MnNiGe4 (P4/mmm)

MnNiGe4 was derived from MnFeSi4 (P4/mmm) by replacing Fe by Ni, then replacing Si by Ge.

How was it computed?
We optimised the atoms and lattice with plane-wave r2SCAN in VASP, keeping the symmetry. For comparison we relaxed it with PBEsol (VASP) and the machine-learned potential PET-OMat-S.

Computing times, on virtual CPUs of a shared Intel Xeon server
Method | k-points | One run
r2SCAN (VASP) | 13×13×4 | not given
PBEsol (VASP) | 13×13×4 | not given
SCAN (VASP) | 13×13×4 | not given
PET-OMat-S | n/a | under 1 s on 1 CPU
PBEsol+DMFT (w2dynamics) | 12×12×4 | 9.7 min on 8 CPUs
One run is the wall time to compute the 6-atom cell from scratch, at fixed geometry with those k-points, plus any analysis of its bands, orbitals and charges, which differs between methods. DMFT's k-points and times are for primitive cells, which can have fewer atoms, and one run covers its bands and all the iterations of its loop.

r2SCAN tends to overstate a metal's moments. The formation energy's elemental references include antiferromagnetic fcc Mn. Bulk MnNiGe4 was computed with parallel spins. At its relaxed geometry under PBEsol, the lower of two antiparallel starts ends within 15 meV per magnetic atom, so the true order is left open. That test may not hold for r2SCAN, which finds much larger moments.

Where are the atoms?
{"space_group": "P4/mmm (No. 123)", "abc_angstrom": [2.897, 2.897, 11.27], "angles": [90, 90, 90], "sites": [["Ge", "2h", 0.5, 0.5, 0.1478], ["Ge", "2h", 0.5, 0.5, 0.3717], ["Mn", "1a", 0, 0, 0], ["Ni", "1b", 0, 0, 0.5]]}

What is known of its stability?
At 0 K, PET-OMat-S finds a vibration that is very soft or unstable. In r2SCAN it is unstable against its elements.

What does the calculation predict?
Formation energy (eV/atom): r2SCAN gives 0.026, PBEsol gives −0.107, PET-OMat-S gives −0.052
Spin moment per atom (μB): r2SCAN gives 0.56, PBEsol gives 0.08
Volume per atom (Å³): r2SCAN gives 15.76, PBEsol gives 14.70, PET-OMat-S gives 15.33
Bulk modulus (GPa): PET-OMat-S gives 111

It has no band gap in r2SCAN, and the states at the Fermi level are mainly Ge p, Mn d and Ni d. Dynamical mean-field theory (PBEsol+DMFT in w2dynamics; U = 6 eV and J = 0.76 eV on Mn d; U = 8.5 eV and J = 0.93 eV on Ni d) describes the paramagnet at 600 K. Such results depend on U and J. The paramagnet is a bad metal, in which d electrons of Mn scatter too strongly to form quasiparticles, so it has no mass enhancement. It has unscreened d moments of up to 2.2 μB.